Relaxed structures: Cu3SiTe4

In Cu3SiTe4, every Cu atom was replaced by Mn, Co, Ag or Au. Each began in the structure of Cu3SiTe4, and the atoms and the lattice relaxed within its symmetry.

Ag3SiTe4 (I-42m), relaxed in PBEsol (VASP):
{"group": "I-42m", "cell": {"a": 6.162, "c": 12.405}, "sites": [["Ag", "2a", 0, 0, 0], ["Ag", "4d", 0, 0.5, 0.25], ["Si", "2b", 0, 0, 0.5], ["Te", "8i", 0.2368, 0.2368, 0.3799]]}

Ag3SiTe4 (I-42m), held on the lattice of Cu3SiTe4, relaxed in PBEsol (VASP):
{"group": "I-42m", "cell": {"a": 5.839, "c": 11.764}, "sites": [["Ag", "2a", 0, 0, 0], ["Ag", "4d", 0, 0.5, 0.25], ["Si", "2b", 0, 0, 0.5], ["Te", "8i", 0.2392, 0.2392, 0.3791]]}
